Relaxed structures: MgHgCdS3

In MgHgCdS3, every S atom was replaced by Se or Te. Each began in the structure of MgHgCdS3, and the atoms and the lattice relaxed within its symmetry.

MgHgCdS3 (P3m1), relaxed in r2SCAN (VASP):
{"group": "P3m1", "cell": {"a": 4.123, "c": 20.135}, "sites": [["Cd", "1a", 0, 0, 0.6669], ["Cd", "1c", "2/3", "1/3", 0.8377], ["Hg", "1b", "1/3", "2/3", 0.4968], ["Hg", "1c", "2/3", "1/3", 0.1684], ["Mg", "1a", 0, 0, 0.3296], ["Mg", "1b", "1/3", "2/3", 0.0001], ["S", "1a", 0, 0, 0.451], ["S", "1a", 0, 0, 0.7936], ["S", "1b", "1/3", "2/3", 0.1217], ["S", "1b", "1/3", "2/3", 0.6239], ["S", "1c", "2/3", "1/3", 0.2957], ["S", "1c", "2/3", "1/3", 0.9645]]}

MgHgCdS3 (P3m1), relaxed in LDA (CP2K):
{"group": "P3m1", "cell": {"a": 4.085, "c": 19.819}, "sites": [["Cd", "1a", 0, 0, 0.6665], ["Cd", "1c", "2/3", "1/3", 0.8366], ["Hg", "1b", "1/3", "2/3", 0.4967], ["Hg", "1c", "2/3", "1/3", 0.1677], ["Mg", "1a", 0, 0, 0.3297], ["Mg", "1b", "1/3", "2/3", 0.9998], ["S", "1a", 0, 0, 0.4535], ["S", "1a", 0, 0, 0.7934], ["S", "1b", "1/3", "2/3", 0.1237], ["S", "1b", "1/3", "2/3", 0.6241], ["S", "1c", "2/3", "1/3", 0.295], ["S", "1c", "2/3", "1/3", 0.9634]]}

MgHgCdSe3 (P3m1), relaxed in r2SCAN (VASP):
{"group": "P3m1", "cell": {"a": 4.313, "c": 21.042}, "sites": [["Cd", "1a", 0, 0, 0.667], ["Cd", "1c", "2/3", "1/3", 0.837], ["Hg", "1b", "1/3", "2/3", 0.4974], ["Hg", "1c", "2/3", "1/3", 0.1681], ["Mg", "1a", 0, 0, 0.3297], ["Mg", "1b", "1/3", "2/3", 0.9995], ["Se", "1a", 0, 0, 0.4522], ["Se", "1a", 0, 0, 0.7935], ["Se", "1b", "1/3", "2/3", 0.1222], ["Se", "1b", "1/3", "2/3", 0.6244], ["Se", "1c", "2/3", "1/3", 0.2953], ["Se", "1c", "2/3", "1/3", 0.9636]]}

MgHgCdSe3 (P3m1), relaxed in PBEsol (VASP):
{"group": "P3m1", "cell": {"a": 4.294, "c": 20.891}, "sites": [["Cd", "1a", 0, 0, 0.6669], ["Cd", "1c", "2/3", "1/3", 0.8363], ["Hg", "1b", "1/3", "2/3", 0.4976], ["Hg", "1c", "2/3", "1/3", 0.1678], ["Mg", "1a", 0, 0, 0.33], ["Mg", "1b", "1/3", "2/3", 0.9992], ["Se", "1a", 0, 0, 0.4534], ["Se", "1a", 0, 0, 0.7933], ["Se", "1b", "1/3", "2/3", 0.1229], ["Se", "1b", "1/3", "2/3", 0.6248], ["Se", "1c", "2/3", "1/3", 0.295], ["Se", "1c", "2/3", "1/3", 0.9628]]}

MgHgCdSe3 (P3m1), relaxed in LDA (CP2K):
{"group": "P3m1", "cell": {"a": 4.266, "c": 20.72}, "sites": [["Cd", "1a", 0, 0, 0.6669], ["Cd", "1c", "2/3", "1/3", 0.8358], ["Hg", "1b", "1/3", "2/3", 0.4978], ["Hg", "1c", "2/3", "1/3", 0.1672], ["Mg", "1a", 0, 0, 0.33], ["Mg", "1b", "1/3", "2/3", 0.9993], ["Se", "1a", 0, 0, 0.4543], ["Se", "1a", 0, 0, 0.7934], ["Se", "1b", "1/3", "2/3", 0.1236], ["Se", "1b", "1/3", "2/3", 0.625], ["Se", "1c", "2/3", "1/3", 0.2944], ["Se", "1c", "2/3", "1/3", 0.9624]]}

MgHgCdTe3 (P3m1), relaxed in r2SCAN (VASP):
{"group": "P3m1", "cell": {"a": 4.624, "c": 22.583}, "sites": [["Cd", "1a", 0, 0, 0.6665], ["Cd", "1c", "2/3", "1/3", 0.8351], ["Hg", "1b", "1/3", "2/3", 0.4985], ["Hg", "1c", "2/3", "1/3", 0.1677], ["Mg", "1a", 0, 0, 0.3312], ["Mg", "1b", "1/3", "2/3", 0.9996], ["Te", "1a", 0, 0, 0.4553], ["Te", "1a", 0, 0, 0.7925], ["Te", "1b", "1/3", "2/3", 0.124], ["Te", "1b", "1/3", "2/3", 0.6246], ["Te", "1c", "2/3", "1/3", 0.2938], ["Te", "1c", "2/3", "1/3", 0.9612]]}

MgHgCdTe3 (P3m1), relaxed in PBEsol (VASP):
{"group": "P3m1", "cell": {"a": 4.591, "c": 22.406}, "sites": [["Cd", "1a", 0, 0, 0.6666], ["Cd", "1c", "2/3", "1/3", 0.8343], ["Hg", "1b", "1/3", "2/3", 0.499], ["Hg", "1c", "2/3", "1/3", 0.1674], ["Mg", "1a", 0, 0, 0.3317], ["Mg", "1b", "1/3", "2/3", 0.9993], ["Te", "1a", 0, 0, 0.4564], ["Te", "1a", 0, 0, 0.7923], ["Te", "1b", "1/3", "2/3", 0.1244], ["Te", "1b", "1/3", "2/3", 0.6251], ["Te", "1c", "2/3", "1/3", 0.2934], ["Te", "1c", "2/3", "1/3", 0.9601]]}

MgHgCdTe3 (P3m1), relaxed in LDA (CP2K):
{"group": "P3m1", "cell": {"a": 4.564, "c": 22.303}, "sites": [["Cd", "1a", 0, 0, 0.6667], ["Cd", "1c", "2/3", "1/3", 0.8334], ["Hg", "1b", "1/3", "2/3", 0.4998], ["Hg", "1c", "2/3", "1/3", 0.1671], ["Mg", "1a", 0, 0, 0.3332], ["Mg", "1b", "1/3", "2/3", 0.9985], ["Te", "1a", 0, 0, 0.4577], ["Te", "1a", 0, 0, 0.7919], ["Te", "1b", "1/3", "2/3", 0.1241], ["Te", "1b", "1/3", "2/3", 0.6254], ["Te", "1c", "2/3", "1/3", 0.2932], ["Te", "1c", "2/3", "1/3", 0.959]]}

MgHgCdSe3 (P3m1), held on the lattice of MgHgCdS3, relaxed in r2SCAN (VASP):
{"group": "P3m1", "cell": {"a": 4.123, "c": 20.136}, "sites": [["Cd", "1a", 0, 0, 0.6675], ["Cd", "1c", "2/3", "1/3", 0.8387], ["Hg", "1b", "1/3", "2/3", 0.4968], ["Hg", "1c", "2/3", "1/3", 0.1694], ["Mg", "1a", 0, 0, 0.3278], ["Mg", "1b", "1/3", "2/3", 0.9989], ["Se", "1a", 0, 0, 0.4498], ["Se", "1a", 0, 0, 0.7939], ["Se", "1b", "1/3", "2/3", 0.1211], ["Se", "1b", "1/3", "2/3", 0.6238], ["Se", "1c", "2/3", "1/3", 0.2967], ["Se", "1c", "2/3", "1/3", 0.9656]]}

MgHgCdSe3 (P3m1), held on the lattice of MgHgCdS3, relaxed in PBEsol (VASP):
{"group": "P3m1", "cell": {"a": 4.104, "c": 19.962}, "sites": [["Cd", "1a", 0, 0, 0.6673], ["Cd", "1c", "2/3", "1/3", 0.8382], ["Hg", "1b", "1/3", "2/3", 0.4967], ["Hg", "1c", "2/3", "1/3", 0.1692], ["Mg", "1a", 0, 0, 0.3276], ["Mg", "1b", "1/3", "2/3", 0.9985], ["Se", "1a", 0, 0, 0.4505], ["Se", "1a", 0, 0, 0.794], ["Se", "1b", "1/3", "2/3", 0.1217], ["Se", "1b", "1/3", "2/3", 0.6241], ["Se", "1c", "2/3", "1/3", 0.2968], ["Se", "1c", "2/3", "1/3", 0.9652]]}

MgHgCdSe3 (P3m1), held on the lattice of MgHgCdS3, relaxed in LDA (CP2K):
{"group": "P3m1", "cell": {"a": 4.085, "c": 19.824}, "sites": [["Cd", "1a", 0, 0, 0.6672], ["Cd", "1c", "2/3", "1/3", 0.8372], ["Hg", "1b", "1/3", "2/3", 0.497], ["Hg", "1c", "2/3", "1/3", 0.1683], ["Mg", "1a", 0, 0, 0.3286], ["Mg", "1b", "1/3", "2/3", 0.9984], ["Se", "1a", 0, 0, 0.452], ["Se", "1a", 0, 0, 0.7939], ["Se", "1b", "1/3", "2/3", 0.1222], ["Se", "1b", "1/3", "2/3", 0.6245], ["Se", "1c", "2/3", "1/3", 0.2963], ["Se", "1c", "2/3", "1/3", 0.9644]]}
